Relaxed structures: Pt2CuGa

In Pt2CuGa, a fraction x of the Cu atoms was replaced by Ag. Every composition used one cell of 8 atoms with 2 of these sites, and the atoms and the lattice relaxed.

Pt2CuGa (Fmmm), relaxed in vdW-DF3-opt2 (Quantum ESPRESSO):
{"group": "Fmmm", "cell": {"a": 5.668, "b": 5.669, "c": 6.97}, "sites": [["Cu", "4a", 0, 0, 0], ["Ga", "4b", 0, 0, 0.5], ["Pt", "8f", 0.25, 0.25, 0.25]]}

Pt2CuGa (Fmmm), relaxed in rev-vdW-DF2 (VASP):
{"group": "Fmmm", "cell": {"a": 5.681, "b": 5.683, "c": 6.989}, "sites": [["Cu", "4a", 0, 0, 0], ["Ga", "4b", 0, 0, 0.5], ["Pt", "8f", 0.25, 0.25, 0.25]]}

Pt2CuGa (Fmmm), relaxed in r2SCAN+D3(BJ)-ATM (our DFT code):
{"group": "Fmmm", "cell": {"a": 5.647, "b": 5.649, "c": 6.938}, "sites": [["Cu", "4a", 0, 0, 0], ["Ga", "4b", 0, 0, 0.5], ["Pt", "8f", 0.25, 0.25, 0.25]]}

Pt2CuGa (started in Fmmm), relaxed in HSE06 (our DFT code):
{"group": "I4/mmm", "cell": {"a": 4.027, "c": 6.889}, "sites": [["Cu", "2a", 0, 0, 0], ["Ga", "2b", 0, 0, 0.5], ["Pt", "4d", 0, 0.5, 0.25]]}

Pt4CuAgGa2 (Cmmm), relaxed in vdW-DF3-opt2 (Quantum ESPRESSO):
{"group": "Cmmm", "cell": {"a": 5.729, "b": 7.121, "c": 5.777}, "sites": [["Ag", "2a", 0, 0, 0], ["Cu", "2c", 0, 0.5, 0.5], ["Ga", "2b", 0, 0.5, 0], ["Ga", "2d", 0, 0, 0.5], ["Pt", "8m", 0.25, 0.25, 0.2587]]}

Pt4CuAgGa2 (Cmmm), relaxed in rev-vdW-DF2 (VASP):
{"group": "Cmmm", "cell": {"a": 5.739, "b": 7.137, "c": 5.783}, "sites": [["Ag", "2a", 0, 0, 0], ["Cu", "2c", 0, 0.5, 0.5], ["Ga", "2b", 0, 0.5, 0], ["Ga", "2d", 0, 0, 0.5], ["Pt", "8m", 0.25, 0.25, 0.2584]]}

Pt4CuAgGa2 (Cmmm), relaxed in r2SCAN+D3(BJ)-ATM (our DFT code):
{"group": "Cmmm", "cell": {"a": 5.71, "b": 7.084, "c": 5.756}, "sites": [["Ag", "2a", 0, 0, 0], ["Cu", "2c", 0, 0.5, 0.5], ["Ga", "2b", 0, 0.5, 0], ["Ga", "2d", 0, 0, 0.5], ["Pt", "8m", 0.25, 0.25, 0.2588]]}

Pt4CuAgGa2 (Cmmm), relaxed in HSE06 (our DFT code):
{"group": "Cmmm", "cell": {"a": 5.761, "b": 7.028, "c": 5.8}, "sites": [["Ag", "2a", 0, 0, 0], ["Cu", "2c", 0, 0.5, 0.5], ["Ga", "2b", 0, 0.5, 0], ["Ga", "2d", 0, 0, 0.5], ["Pt", "8m", 0.25, 0.25, 0.2586]]}

Pt2AgGa (Fmmm), relaxed in rev-vdW-DF2 (VASP):
{"group": "Fmmm", "cell": {"a": 5.801, "b": 5.802, "c": 7.349}, "sites": [["Ag", "4a", 0, 0, 0], ["Ga", "4b", 0, 0, 0.5], ["Pt", "8f", 0.25, 0.25, 0.25]]}

Pt2AgGa (Fmmm), relaxed in r2SCAN+D3(BJ)-ATM (our DFT code):
{"group": "Fmmm", "cell": {"a": 5.778, "b": 5.779, "c": 7.294}, "sites": [["Ag", "4a", 0, 0, 0], ["Ga", "4b", 0, 0, 0.5], ["Pt", "8f", 0.25, 0.25, 0.25]]}

Pt2AgGa (Fmmm), relaxed in HSE06 (our DFT code):
{"group": "Fmmm", "cell": {"a": 5.817, "b": 5.824, "c": 7.247}, "sites": [["Ag", "4a", 0, 0, 0], ["Ga", "4b", 0, 0, 0.5], ["Pt", "8f", 0.25, 0.25, 0.25]]}
